Relaxed structures: ZrB2

In ZrB2, every Zr atom was replaced by Ti or Nb. Each began in the structure of ZrB2, and the atoms and the lattice relaxed within its symmetry.

NbB2 (P6/mmm), held on the lattice of ZrB2, relaxed in r2SCAN (VASP):
{"group": "P6/mmm", "cell": {"a": 3.168, "c": 3.551}, "sites": [["B", "2d", "1/3", "2/3", 0.5], ["Nb", "1a", 0, 0, 0]]}

NbB2 (P6/mmm), held on the lattice of ZrB2, relaxed in PBEsol (VASP):
{"group": "P6/mmm", "cell": {"a": 3.157, "c": 3.508}, "sites": [["B", "2d", "1/3", "2/3", 0.5], ["Nb", "1a", 0, 0, 0]]}

NbB2 (P6/mmm), held on the lattice of ZrB2, relaxed in LDA (Quantum ESPRESSO):
{"group": "P6/mmm", "cell": {"a": 3.133, "c": 3.49}, "sites": [["B", "2d", "1/3", "2/3", 0.5], ["Nb", "1a", 0, 0, 0]]}

NbB2 (P6/mmm), held on the lattice of ZrB2, relaxed in rev-vdW-DF2 (CP2K):
{"group": "P6/mmm", "cell": {"a": 3.169, "c": 3.548}, "sites": [["B", "2d", "1/3", "2/3", 0.5], ["Nb", "1a", 0, 0, 0]]}
